Relaxed structures: LiCN

In LiCN, one Li atom in 16 was replaced by Mg or K. All runs used one cell of 48 atoms, in which the atoms and the lattice relaxed.

LiCN (Pnma), relaxed in r2SCAN:
{"group": "Pnma", "cell": {"a": 8.649, "b": 3.651, "c": 6.708}, "sites": [["C", "4c", 0.1972, 0.25, 0.7456], ["Li", "4c", 0.1242, 0.75, 0.0285], ["N", "4c", 0.0989, 0.25, 0.8648]]}

LiCN (Pnma), relaxed in HISS:
{"group": "Pnma", "cell": {"a": 8.6, "b": 3.668, "c": 6.705}, "sites": [["C", "4c", 0.199, 0.25, 0.7497], ["Li", "4c", 0.1232, 0.75, 0.0306], ["N", "4c", 0.1019, 0.25, 0.8689]]}

Mg substituting for Li in LiCN (Pnma), 1 in 16, spin-polarized, relaxed in HSE06:
48
Lattice="0.0086 7.4151 6.5978 0.0086 -7.4151 6.5978 8.7009 0 6.606" pbc="T T T"
Li 3.263 -0.956 3.492
C 1.7 -0.905 4.904
C 1.7 2.759 4.904
N 0.818 -4.54 5.737
N 0.848 -0.906 5.697
N 0.848 2.76 5.697
Li 1.059 -2.722 6.811
Li 1.079 0.927 6.799
Li 1.059 4.575 6.811
N 7.998 0.927 7.458
C 2.686 -6.488 8.111
C 2.625 -2.751 8.244
C 2.673 0.927 8.184
C 7.104 0.927 8.206
C 2.625 4.605 8.244
C 6.958 -2.809 8.324
N 3.561 0.927 8.936
N 3.492 -6.488 8.95
N 3.484 -2.761 9.029
N 3.484 4.615 9.029
Li 5.479 0.927 9.628
Li 5.39 -2.75 9.739
Li 5.39 4.604 9.739
Li 3.271 -4.605 10.09
Li 3.278 -0.817 10.176
Li 3.278 2.671 10.176
N 5.183 -4.647 10.809
N 5.245 -0.892 10.782
N 5.245 2.745 10.782
N 5.183 6.5 10.809
C 6.039 -4.6 11.596
C 1.737 -0.866 11.579
C 6.099 -0.9 11.573
C 1.737 2.719 11.579
C 6.099 2.754 11.573
C 6.039 6.454 11.596
N 0.827 -1.021 12.335
Li 7.612 -4.474 13.001
Li 7.636 -0.897 13.021
Li 7.636 2.751 13.021
Li 7.612 6.328 13.001
Mg 1.257 0.927 13.084
N 7.836 -2.707 14.149
N 7.857 0.927 14.129
N 7.836 4.561 14.149
C 6.966 -2.752 14.921
C 6.994 0.927 14.91
Li 5.419 0.927 16.324

Mg substituting for Li in LiCN (Pnma), 1 in 16, spin-polarized, relaxed in PBEsol:
48
Lattice="0.0139 7.3411 6.36 0.0139 -7.3411 6.36 8.8193 0 6.3751" pbc="T T T"
Li 3.317 -0.926 3.325
C 1.693 -0.895 4.653
C 1.693 2.731 4.653
N 0.797 -0.91 5.413
N 0.797 2.745 5.413
N 0.763 -4.504 5.458
Li 1.082 -2.689 6.538
Li 1.111 0.918 6.501
Li 1.082 4.524 6.538
N 8.13 0.918 7.261
C 2.767 -6.423 7.755
C 2.749 0.918 7.822
C 2.715 -2.731 7.878
C 2.715 4.567 7.878
C 7.209 0.918 7.99
C 7.105 -2.775 8.105
N 3.631 -6.423 8.553
N 3.613 -2.732 8.635
N 3.665 0.918 8.558
N 3.613 4.568 8.635
Li 5.539 0.918 9.342
Li 5.475 -2.728 9.436
Li 5.475 4.563 9.436
Li 3.331 -4.58 9.685
Li 3.329 -0.831 9.76
Li 3.329 2.666 9.76
N 5.198 -4.604 10.484
N 5.238 -0.882 10.484
N 5.238 2.718 10.484
N 5.198 6.439 10.484
C 1.722 -0.87 11.088
C 1.722 2.705 11.088
C 6.091 -4.554 11.246
C 6.141 -0.898 11.235
C 6.141 2.733 11.235
C 6.091 6.39 11.246
N 0.777 -1.002 11.818
Li 7.706 -4.431 12.581
Li 7.751 -0.897 12.591
Mg 1.247 0.918 12.614
Li 7.751 2.732 12.591
Li 7.706 6.267 12.581
N 8.034 -2.687 13.731
N 8.056 0.918 13.689
N 8.034 4.522 13.731
C 7.152 0.918 14.438
C 7.118 -2.731 14.465
Li 5.508 0.918 15.757

Mg substituting for Li in LiCN (Pnma), 1 in 16, spin-polarized, relaxed in r2SCAN:
48
Lattice="0.0124 7.356 6.2207 0.0124 -7.356 6.2207 8.8623 0 6.2333" pbc="T T T"
Li 3.328 -0.943 3.213
C 1.643 -0.905 4.484
C 1.643 2.744 4.484
N 0.748 -0.906 5.234
N 0.748 2.745 5.234
N 0.716 -4.532 5.274
Li 1.093 -2.709 6.33
Li 1.114 0.92 6.322
Li 1.093 4.548 6.33
N 8.232 0.92 7.183
C 2.801 -6.437 7.554
C 2.783 -2.741 7.622
C 2.819 0.92 7.576
C 2.783 4.58 7.622
C 7.305 0.92 7.894
C 7.198 -2.779 7.988
N 3.681 -6.437 8.323
N 3.733 0.92 8.302
N 3.676 -2.739 8.373
N 3.676 4.578 8.373
Li 5.57 0.92 9.181
Li 5.506 -2.734 9.262
Li 5.506 4.573 9.262
Li 3.34 -4.574 9.434
Li 3.337 -0.836 9.501
Li 3.337 2.675 9.501
N 5.176 -4.607 10.316
N 5.22 -0.889 10.311
N 5.22 2.728 10.311
N 5.176 6.446 10.316
C 1.677 -0.881 10.773
C 1.677 2.72 10.773
C 6.067 -4.573 11.07
C 6.116 -0.899 11.059
C 6.116 2.738 11.059
C 6.067 6.412 11.07
N 0.728 -0.985 11.495
Li 7.743 -4.461 12.348
Mg 1.247 0.92 12.29
Li 7.743 6.3 12.348
Li 7.782 -0.898 12.365
Li 7.782 2.737 12.365
N 8.124 -2.702 13.482
N 8.138 0.92 13.46
N 8.124 4.541 13.482
C 7.21 -2.738 14.208
C 7.231 0.92 14.195
Li 5.53 0.92 15.462

Mg substituting for Li in LiCN (Pnma), 1 in 16, spin-polarized, relaxed in HISS:
48
Lattice="0.0082 7.369 6.5628 0.0082 -7.369 6.5628 8.6884 0 6.5704" pbc="T T T"
Li 3.263 -0.954 3.47
C 1.692 -0.9 4.875
C 1.692 2.742 4.875
N 0.817 -4.509 5.7
N 0.843 -0.897 5.659
N 0.843 2.739 5.659
Li 1.053 -2.7 6.767
Li 1.069 0.921 6.756
Li 1.053 4.542 6.767
N 7.993 0.921 7.425
C 2.682 -6.448 8.079
C 2.672 0.921 8.131
C 2.626 -2.731 8.196
C 7.101 0.921 8.161
C 2.626 4.574 8.196
C 6.954 -2.795 8.284
N 3.484 -6.448 8.909
N 3.557 0.921 8.874
N 3.481 -2.744 8.974
N 3.481 4.586 8.974
Li 5.466 0.921 9.579
Li 5.379 -2.733 9.694
Li 5.379 4.576 9.694
Li 3.272 -4.573 10.033
Li 3.275 -0.812 10.113
Li 3.275 2.654 10.113
N 5.237 -0.885 10.725
N 5.237 2.727 10.725
N 5.177 -4.614 10.759
N 5.177 6.457 10.759
C 6.028 -4.572 11.54
C 1.726 -0.877 11.507
C 6.084 -0.893 11.512
C 1.726 2.719 11.507
C 6.084 2.735 11.512
C 6.028 6.415 11.54
N 0.825 -1.017 12.263
Li 7.606 -4.451 12.943
Li 7.606 6.293 12.943
Li 7.626 -0.891 12.958
Mg 1.256 0.921 13.008
Li 7.626 2.733 12.958
N 7.825 -2.688 14.08
N 7.842 0.921 14.06
N 7.825 4.531 14.08
C 6.962 -2.732 14.846
C 6.983 0.921 14.835
Li 5.408 0.921 16.25
